Relaxed structures: WMo3SSe7

In WMo3SSe7, one Mo atom in 9 (site 1 of 3) was replaced by Cr or Ta. All runs used one cell of 36 atoms, in which the atoms and the lattice relaxed.

Cr substituting for Mo (site 1 of 3) in WMo3SSe7 (P3m1), 1 in 9, relaxed in rev-vdW-DF2 (VASP) (doubtful):
{"group": "P31m", "cell": {"a": 5.678, "c": 25.859}, "sites": [["Cr", "1a", 0, 0, 0.6204], ["Mo", "1a", 0, 0, 0.1261], ["Mo", "2b", "1/3", "2/3", 0.1261], ["Mo", "2b", "1/3", "2/3", 0.6197], ["Mo", "3c", 0, 0.3335, 0.379], ["S", "3c", 0, 0.3207, 0.563], ["Se", "1a", 0, 0, 0.3138], ["Se", "1a", 0, 0, 0.444], ["Se", "1a", 0, 0, 0.8071], ["Se", "1a", 0, 0, 0.9382], ["Se", "2b", "1/3", "2/3", 0.3138], ["Se", "2b", "1/3", "2/3", 0.4442], ["Se", "2b", "1/3", "2/3", 0.8069], ["Se", "2b", "1/3", "2/3", 0.9382], ["Se", "3c", 0, 0.3229, 0.6839], ["Se", "3c", 0, 0.3333, 0.061], ["Se", "3c", 0, 0.3334, 0.1914], ["W", "3c", 0, 0.3336, 0.8726]]}

Ta substituting for Mo (site 1 of 3) in WMo3SSe7 (P3m1), 1 in 9, spin-polarized, relaxed in rev-vdW-DF2 (VASP):
{"group": "P31m", "cell": {"a": 5.718, "c": 25.785}, "sites": [["Mo", "1a", 0, 0, 0.1263], ["Mo", "2b", "1/3", "2/3", 0.1263], ["Mo", "2b", "1/3", "2/3", 0.619], ["Mo", "3c", 0, 0.3333, 0.3789], ["S", "3c", 0, 0.339, 0.5605], ["Se", "1a", 0, 0, 0.3137], ["Se", "1a", 0, 0, 0.4438], ["Se", "1a", 0, 0, 0.8078], ["Se", "1a", 0, 0, 0.9388], ["Se", "2b", "1/3", "2/3", 0.3138], ["Se", "2b", "1/3", "2/3", 0.4438], ["Se", "2b", "1/3", "2/3", 0.8079], ["Se", "2b", "1/3", "2/3", 0.9388], ["Se", "3c", 0, 0.3333, 0.0612], ["Se", "3c", 0, 0.3333, 0.1914], ["Se", "3c", 0, 0.3383, 0.6853], ["Ta", "1a", 0, 0, 0.6186], ["W", "3c", 0, 0.3333, 0.8733]]}
